CrPt3Se8 (C2/m)

This crystal was modelled from CrPt3Te8 (C2/m) by replacing Te by Se.

VASP relaxed the cell in rev-vdW-DF2, with PBE PAW potentials (Cr_pv, Se, Pt), a 500 eV cutoff, Gaussian smearing of 0.1 eV. That geometry also served for r2SCAN+rVV10 (VASP).

Computing times, on virtual CPUs of a shared AMD EPYC server
Method | k-points | One run
rev-vdW-DF2 (VASP) | 6×6×5 | not given
r2SCAN+rVV10 (VASP) | 6×6×5 | not given
HSE12s (VASP) | 3×3×3 | not given
HSE06 (VASP) | 3×3×3 | not given
PBEsol+DMFT (w2dynamics) | 6×6×6 | 23 min on 8 CPUs
One run is the wall time to compute the 12-atom cell from scratch, at fixed geometry with those k-points, plus any analysis of its bands, orbitals and charges, which differs between methods. DMFT's k-points and times are for primitive cells, which can have fewer atoms, and one run covers its bands and all the iterations of its loop.

The density of states is a broadened average over interpolated bands, and can be 20% or more from the value at the Fermi level itself. The spins were started parallel, and another order may lie lower.

Monoclinic, C2/m (No. 12), with a = 10.225 Å, b = 7.472 Å, c = 8.239 Å, β = 128.3°
Cr 2b (0, 1/2, 0)
Se 4i (0.5362, 0, 0.331), 4i (0.0396, 0, 0.334), 8j (0.2127, 0.252, 0.165)
Pt 2a (0, 0, 0), 4f (1/4, 1/4, 1/2)

Formation energy (eV/atom): rev-vdW-DF2 gives −0.378
Spin moment per atom (μB): rev-vdW-DF2 gives 0.23, r2SCAN+rVV10 gives 0.23
Volume per atom (Å³): rev-vdW-DF2 gives 20.59
Density of states within 0.4 eV of E_F (states/eV per atom): rev-vdW-DF2 gives 0.28, r2SCAN+rVV10 gives 0.22

It has no band gap in rev-vdW-DF2. Dynamical mean-field theory (PBEsol+DMFT in w2dynamics; U = 4.5 eV and J = 0.7 eV on Cr d; a static U of 3 eV on Se p) describes the paramagnet at 600 K. Such results depend on U and J, and some true Mott insulators stay metals. The paramagnet is a metal whose carriers scatter off the localised d electrons of Cr, so no mass enhancement is given. It has unscreened d moments of up to 3.2 μB.